Crystal record: PbSi2Ge3 (P3m1)

This crystal was derived from SnSi2Ge3 (P3m1; itself made from SiGe by substitution) by replacing Sn by Pb.

Quantum ESPRESSO relaxed the cell in PBE, with GBRV 1.5 ultrasoft PBE pseudopotentials, cutoffs of 60 Ry for the orbitals and 480 Ry for the density, and Gaussian smearing of 0.1 eV. A copy was also relaxed with the machine-learned potential PET-OMat-S and PBEsol (VASP).

Computing times, on virtual CPUs of a shared server
Method | k-points | One run
PBE (Quantum ESPRESSO) | 10×10×4 | 1.9 min on 8 CPUs
PBEsol (VASP) | 10×10×4 | not given
r2SCAN (VASP) | 10×10×4 | not given
PET-OMat-S | n/a | under 1 s on 1 CPU
One run is the wall time to compute the 6-atom cell from scratch, at fixed geometry with those k-points, plus any analysis of its bands, orbitals and charges, which differs between methods.

The density of states is a broadened average over interpolated bands, and can be 20% or more from the value at the Fermi level itself.

The crystal is trigonal (P3m1). Its primitive cell in POSCAR format:
PbSi2Ge3
1.0
2.06 -3.5681 0
-4.1201 0 0
0 0 -10.3485
Si Ge Pb
2 3 1
Direct
0 0 0.9888
0.6667 0.3333 0.6792
0.6667 0.3333 0.9153
0.3333 0.6667 0.607
0 0 0.2214
0.3333 0.6667 0.3382

At 0 K, PET-OMat-S finds no imaginary vibration in a supercell of 24 atoms. In PBE it is unstable against its elements.

Formation energy (eV/atom): PBE gives 0.190, PET-OMat-S gives 0.188, PBEsol gives 0.197
Volume per atom (Å³): PBE gives 25.36, PET-OMat-S gives 25.31, PBEsol gives 24.61
Bulk modulus (GPa): PET-OMat-S gives 53
Density of states at E_F (states/eV per atom): PBE gives 0.15, PBEsol gives 0.16

It has no band gap in PBE.